Computed properties of AuCoCl3 (Cmc21)

AuCoCl3 was modelled from AgCoCl3 (Cmc21) by replacing Ag by Au.

Method
Structure relaxed by r2SCAN+D3(BJ) in the program VASP. Also run on that structure: the hybrid HSE06+D3(BJ) (VASP). Relaxed separately: rev-vdW-DF2 (VASP).

Computing times, on virtual CPUs of a shared Intel Xeon server
Method | k-points | One run
r2SCAN+D3(BJ) (VASP) | 6×4×6 | not given
r2SCAN+D3(BJ) (GPAW) | 6×4×6 | 19 min on 8 CPUs
rev-vdW-DF2 (VASP) | 6×4×6 | not given
TASK (VASP) | 6×4×6 | not given
HSE06+D3(BJ) (VASP) | 4×2×4 | not given
PBEsol+DMFT (w2dynamics) | 10×6×10 | not given
One run is the wall time to compute the 10-atom cell from scratch, at fixed geometry with those k-points, plus any analysis of its bands, orbitals and charges, which differs between methods. DMFT's k-points and times are for primitive cells, which can have fewer atoms, and one run covers its bands and all the iterations of its loop.

An atom moved by 0.9 Å as the cell relaxed, so its bonds may not be those that it was built with. A machine-learned potential finds that this structure, once disturbed, distorts and gains at least 97 meV per atom. The spins were started parallel, and another order may lie lower.

Structure
data_AuCoCl3
_symmetry_space_group_name_H-M 'Cmc21'
_symmetry_Int_Tables_number 36
_cell_length_a 3.616
_cell_length_b 20.644
_cell_length_c 6.098
_cell_angle_alpha 90
_cell_angle_beta 90
_cell_angle_gamma 90
loop_
_atom_site_label
_atom_site_fract_x
_atom_site_fract_y
_atom_site_fract_z
Cl1 0 0.0583 0.3785
Cl2 0 0.7054 0.3122
Cl3 0 0.4065 0.375
Co1 0 0.3884 0.0104
Au1 0 0.1828 0.8765

Properties
Method | Band gap (eV) | Formation energy (eV/atom) | Spin moment per atom (μB) | Volume per atom (Å³)
r2SCAN+D3(BJ) | 1.09 | −0.581 | 0.60 | 22.76
HSE06+D3(BJ) | 2.77 | n/a | 0.60 | n/a
rev-vdW-DF2 | 0.10 | −0.367 | 0.60 | 21.85

In r2SCAN+D3(BJ) the valence edge is mainly Cl p, Au d and Co d; the conduction edge is mainly Co d. mBJ in the program VASP has no result, as it failed a test of convergence. The hybrid M06 in the program VASP has no result, as it failed a test of convergence. Dynamical mean-field theory (PBEsol+DMFT in w2dynamics; U = 8.1 eV and J = 0.88 eV on Co d; a static U of 4 eV on Cl p) describes the paramagnet at 600 K. Such results depend on U and J, and a gap is typically 0.6 eV off. The paramagnet is an insulator, whose states are 12% Co d just below the gap and 4% just above. It has a gap of about 2.1 eV and unscreened d moments of up to 2.9 μB.

Stability
At 0 K, the machine-learned potential PET-OMat-S+D3(BJ) finds it unstable, with imaginary vibration at the zone centre (down to 105i cm⁻¹).